LaFe5Sn (P63/mmc)

The starting structure is that of PrNi5Sn (P63/mmc), with Ni replaced by Fe, and Pr replaced by La.

VASP relaxed the atoms and the lattice in PBE, with PBE PAW potentials (Fe_pv, Sn_d, La), a 520 eV cutoff, Gaussian smearing of 0.1 eV and 6×6×1 k-points along the computed cell's own vectors. The spins are collinear and spin–orbit coupling is left out, so no moment has an orbital part. An atom's moment is the part within a sphere round it, so the atoms' moments needn't add up to the cell's. In a test, such moments on V to Ni lay typically 0.2 to 0.4 μB from measured ordered moments.

Computing times, on virtual CPUs of a shared Intel Xeon server
Method | k-points | Work | Runs | Total CPU time
PBE (VASP) | 6×6×1 | 1 cell of 28 atoms, relaxed | 2 | 2.5 h
A total includes any relaxation, mostly from another method's geometry, and further runs for band edges, spin states, other properties or references, whose cells and meshes can differ.

The PBE formation energy is against the pure elements, each relaxed by the same method, and has no fitted corrections. In a test on known compounds, such values lay typically 0.05 eV per atom from measured enthalpies, and over 0.18 in one case of ten. It doesn't show whether the crystal is stable against other compounds.

Net spin moment of the 28-atom cell: PBE gives 41.82 μB
Formation energy: PBE gives −0.035 eV/atom
Volume: PBE gives 15.91 Å³ per atom

In PBE the state given has parallel spins, and no gap or one of under 0.1 eV. Its spins started with sizes of 3 μB on Fe. The crystal was relaxed from a start with parallel spins. No other order was tried, so the true one is left open. The relaxation kept the symmetry of the atoms and their starting spins. Any distortions of under 0.02 Å were then averaged out.

The crystal is hexagonal (P63/mmc). Its 28-atom cell in JSON:
{"lattice_angstrom": [[5.0339, 0.0, 0.0], [-2.517, 4.3595, 0.0], [0.0, 0.0, 20.3015]], "species": ["Fe", "Fe", "Fe", "Fe", "Fe", "Fe", "Fe", "Fe", "Fe", "Fe", "Fe", "Fe", "Fe", "Fe", "Fe", "Fe", "Fe", "Fe", "Fe", "Fe", "Sn", "Sn", "Sn", "Sn", "La", "La", "La", "La"], "fractional": [[0.1647, 0.3294, 0.8523], [0.6706, 0.8353, 0.8523], [0.1647, 0.8353, 0.8523], [0.8353, 0.6706, 0.1477], [0.3294, 0.1647, 0.1477], [0.8353, 0.1647, 0.1477], [0.8353, 0.6706, 0.3523], [0.3294, 0.1647, 0.3523], [0.8353, 0.1647, 0.3523], [0.1647, 0.3294, 0.6477], [0.6706, 0.8353, 0.6477], [0.1647, 0.8353, 0.6477], [0.6667, 0.3333, 0.4463], [0.3333, 0.6667, 0.5537], [0.3333, 0.6667, 0.9463], [0.6667, 0.3333, 0.0537], [0.6667, 0.3333, 0.25], [0.3333, 0.6667, 0.75], [0.0, 0.0, 0.75], [0.0, 0.0, 0.25], [0.6667, 0.3333, 0.915], [0.3333, 0.6667, 0.085], [0.3333, 0.6667, 0.415], [0.6667, 0.3333, 0.585], [0.6667, 0.3333, 0.75], [0.3333, 0.6667, 0.25], [0.0, 0.0, 0.0], [0.0, 0.0, 0.5]]}

Spin moments in μB, in the same order of atoms:
PBE: 2.17 2.17 2.17 2.17 2.17 2.17 2.17 2.17 2.17 2.17 2.17 2.17 2.14 2.14 2.14 2.14 2.50 2.50 2.34 2.34 −0.12 −0.12 −0.12 −0.12 −0.19 −0.19 −0.21 −0.21